Relaxed structures: BP

Biaxial strain was applied to BP in the (0001) plane. Positive strain is tensile. The atoms and the rest of the lattice relaxed, so that the only stress is the imposed one.

BP (P63mc), -2% biaxial strain in the (0001) plane, relaxed in PBE (Quantum ESPRESSO):
{"group": "P6_3mc", "cell": {"a": 3.134, "c": 5.316}, "sites": [["B", "2b", "1/3", "2/3", 0.0014], ["P", "2b", "1/3", "2/3", 0.3736]]}

BP (P63mc), -1% biaxial strain in the (0001) plane, relaxed in PBE (Quantum ESPRESSO):
{"group": "P6_3mc", "cell": {"a": 3.166, "c": 5.309}, "sites": [["B", "2b", "1/3", "2/3", 0.0009], ["P", "2b", "1/3", "2/3", 0.3741]]}

BP (P63mc), +1% biaxial strain in the (0001) plane, relaxed in PBE (Quantum ESPRESSO):
{"group": "P6_3mc", "cell": {"a": 3.23, "c": 5.298}, "sites": [["B", "2b", "1/3", "2/3", 0.9999], ["P", "2b", "1/3", "2/3", 0.3751]]}

BP (P63mc), +2% biaxial strain in the (0001) plane, relaxed in PBE (Quantum ESPRESSO):
{"group": "P6_3mc", "cell": {"a": 3.262, "c": 5.294}, "sites": [["B", "2b", "1/3", "2/3", 0.9996], ["P", "2b", "1/3", "2/3", 0.3754]]}

BP (P63mc), +2% biaxial strain in the (0001) plane, other dimensions held, relaxed in PBE (Quantum ESPRESSO):
{"group": "P6_3mc", "cell": {"a": 3.262, "c": 5.303}, "sites": [["B", "2b", "1/3", "2/3", 0.9996], ["P", "2b", "1/3", "2/3", 0.3754]]}
